Relaxed structures: MgNb2B6

In MgNb2B6, every Mg atom was replaced by Sc or Ag. Each began in the structure of MgNb2B6, and the atoms and the lattice relaxed within its symmetry.

MgNb2B6 (P6/mmm), relaxed in LDA (ABINIT):
{"group": "P6/mmm", "cell": {"a": 5.279, "c": 3.311}, "sites": [["B", "6k", 0, 0.3324, 0.5], ["Mg", "1a", 0, 0, 0], ["Nb", "2c", "1/3", "2/3", 0]]}

ScNb2B6 (P6/mmm), relaxed in LDA (ABINIT):
{"group": "P6/mmm", "cell": {"a": 5.319, "c": 3.312}, "sites": [["B", "6k", 0, 0.3335, 0.5], ["Nb", "2c", "1/3", "2/3", 0], ["Sc", "1a", 0, 0, 0]]}

AgNb2B6 (P6/mmm), relaxed in PBEsol (Quantum ESPRESSO):
{"group": "P6/mmm", "cell": {"a": 5.348, "c": 3.417}, "sites": [["Ag", "1a", 0, 0, 0], ["B", "6k", 0, 0.3366, 0.5], ["Nb", "2c", "1/3", "2/3", 0]]}

AgNb2B6 (P6/mmm), relaxed in LDA (ABINIT):
{"group": "P6/mmm", "cell": {"a": 5.309, "c": 3.402}, "sites": [["Ag", "1a", 0, 0, 0], ["B", "6k", 0, 0.3365, 0.5], ["Nb", "2c", "1/3", "2/3", 0]]}

AgNb2B6 (P6/mmm), held on the lattice of MgNb2B6, relaxed in r2SCAN (VASP):
{"group": "P6/mmm", "cell": {"a": 5.329, "c": 3.354}, "sites": [["Ag", "1a", 0, 0, 0], ["B", "6k", 0, 0.3366, 0.5], ["Nb", "2c", "1/3", "2/3", 0]]}

AgNb2B6 (P6/mmm), held on the lattice of MgNb2B6, relaxed in PBEsol (Quantum ESPRESSO):
{"group": "P6/mmm", "cell": {"a": 5.318, "c": 3.326}, "sites": [["Ag", "1a", 0, 0, 0], ["B", "6k", 0, 0.3366, 0.5], ["Nb", "2c", "1/3", "2/3", 0]]}

AgNb2B6 (P6/mmm), held on the lattice of MgNb2B6, relaxed in LDA (ABINIT):
{"group": "P6/mmm", "cell": {"a": 5.279, "c": 3.311}, "sites": [["Ag", "1a", 0, 0, 0], ["B", "6k", 0, 0.3365, 0.5], ["Nb", "2c", "1/3", "2/3", 0]]}
